Relaxed structures: ScRu3C

The amount of Hf in ScRu3C was varied, by putting it in place of one Sc atom in cells of 40 and 20 atoms. In each cell the atoms and the lattice relaxed.

Hf substituting for Sc in ScRu3C (Pm-3m), 12.5% Hf, relaxed in PBE (VASP):
{"group": "Pm-3m", "cell": {"a": 8.152}, "sites": [["C", "8g", 0.2505, 0.2505, 0.2505], ["Hf", "1a", 0, 0, 0], ["Ru", "12i", 0, 0.2483, 0.2483], ["Ru", "12j", 0.2498, 0.2498, 0.5], ["Sc", "1b", 0.5, 0.5, 0.5], ["Sc", "3c", 0, 0.5, 0.5], ["Sc", "3d", 0, 0, 0.5]]}

Hf substituting for Sc in ScRu3C (Pm-3m), 25% Hf, relaxed in PBE (VASP):
{"group": "Im-3m", "cell": {"a": 8.152}, "sites": [["C", "8c", 0.25, 0.25, 0.25], ["Hf", "2a", 0, 0, 0], ["Ru", "24h", 0, 0.2484, 0.2484], ["Sc", "6b", 0, 0, 0.5]]}
